Relaxed structures: CaCdNi5Zn5

In CaCdNi5Zn5, every Ni atom was replaced by Fe, Co, Pd or Pt. Each began in the structure of CaCdNi5Zn5, and the atoms and the lattice relaxed within its symmetry.

CaCdPt5Zn5 (P3m1), held on the lattice of CaCdNi5Zn5, relaxed in PBEsol:
{"group": "P3m1", "cell": {"a": 4.922, "c": 8.158}, "sites": [["Ca", "1a", 0, 0, 0.2937], ["Cd", "1a", 0, 0, 0.7457], ["Pt", "1b", "1/3", "2/3", 0.7609], ["Pt", "1c", "2/3", "1/3", 0.2305], ["Pt", "3d", 0, 0.5, 0.4963], ["Zn", "1b", "1/3", "2/3", 0.2398], ["Zn", "1c", "2/3", "1/3", 0.751], ["Zn", "3d", 0.0002, 0.5001, 0.9965]]}
